Relaxed structures: Fe7Ru

In Fe7Ru, every Fe atom was replaced by Co, Ni, Mo or W. Each began in the structure of Fe7Ru, and the atoms and the lattice relaxed within its symmetry.

Ni7Ru (Im-3m), held on the lattice of Fe7Ru, spin-polarized, relaxed in PBEsol (GPAW):
{"group": "Im-3m", "cell": {"a": 5.693}, "sites": [["Ni", "6b", 0, 0, 0.5], ["Ni", "8c", 0.25, 0.25, 0.25], ["Ru", "2a", 0, 0, 0]]}
